Computed properties of KLi2Sb (Fm-3m)

KLi2Sb was derived from NaLi2Sb (Fm-3m) by replacing Na by K.

How was it computed?
VASP relaxed the cell in r2SCAN, with PBE PAW potentials (Li_sv, K_sv, Sb), a 520 eV cutoff, Gaussian smearing of 0.02 eV. That geometry also served for G0W0@PBE (ABINIT). A copy was also relaxed with PBEsol (VASP) and the machine-learned potential PET-OMAD-S.

Computing times, on virtual CPUs of a shared Intel Xeon server
Method | k-points | One run
r2SCAN (VASP) | 7×7×7 | not given
r2SCAN (GPAW) | 7×7×7 | 39 s on 2 CPUs
PBEsol (VASP) | 7×7×7 | not given
r2SCAN+D3(BJ) (GPAW) | 7×7×7 | 57 s on 2 CPUs
PBE0@PBE (GPAW) | 4×4×4 | 61 s on 2 CPUs
G0W0@PBE (ABINIT) | 3×3×3 | not given
PET-OMAD-S | n/a | under 1 s on 1 CPU
One run is the wall time to compute the 4-atom cell from scratch, at fixed geometry with those k-points, plus any analysis of its bands, orbitals and charges, which differs between methods.

The G0W0@PBE gap is rough, as its k-mesh is coarse.

Where are the atoms?
The crystal is cubic (Fm-3m). Its primitive cell in extended XYZ format, in Å:
4
Lattice="0 3.5982 3.5982 3.5982 0 3.5982 3.5982 3.5982 0" pbc="T T T"
Li 1.799 1.799 1.799
Li 5.397 5.397 5.397
K 3.598 3.598 3.598
Sb 0 0 0

What does the calculation predict?
Property | Method and value
Band gap (eV) | r2SCAN gives 1.92, G0W0@PBE gives 2.28, PBEsol gives 1.45
Formation energy (eV/atom) | r2SCAN gives −0.636, PBEsol gives −0.517, PET-OMAD-S gives −0.525
Volume per atom (Å³) | r2SCAN gives 23.29, PBEsol gives 22.64, PET-OMAD-S gives 22.46
Mean static permittivity | PBEsol gives 16.8
Bulk modulus (GPa) | PBEsol gives 27, PET-OMAD-S gives 26
Harmonic-mean electron mass (m_e) | r2SCAN gives 0.467, PBEsol gives 0.473
Harmonic-mean hole mass (m_e) | r2SCAN gives 0.27, PBEsol gives 0.23
Long-wavelength refractive index | PBEsol gives 2.88
Shear modulus (GPa) | PBEsol gives 16, PET-OMAD-S gives 15

In r2SCAN the gap is indirect; the valence edge is mainly Sb p; the conduction edge is mainly K d and Li s.

What is known of its stability?
At 0 K, PBEsol finds no imaginary vibration at the zone centre.